Relaxed structures: KErTe2

In KErTe2, a fraction x of the Er atoms was replaced by Sm. Every composition used one cell of 16 atoms with 4 of these sites, and the atoms and the lattice relaxed.

KErTe2 (R-3m), spin-polarized, relaxed in PBEsol (VASP):
{"group": "R-3m", "cell": {"a": 4.416, "c": 24.372}, "sites": [["Er", "3b", 0, 0, 0.5], ["K", "3a", 0, 0, 0], ["Te", "6c", 0, 0, 0.2361]]}

KSmTe2 (R-3m), spin-polarized, relaxed in PBEsol (VASP):
{"group": "R-3m", "cell": {"a": 4.557, "c": 24.096}, "sites": [["K", "3a", 0, 0, 0], ["Sm", "3b", 0, 0, 0.5], ["Te", "6c", 0, 0, 0.2372]]}
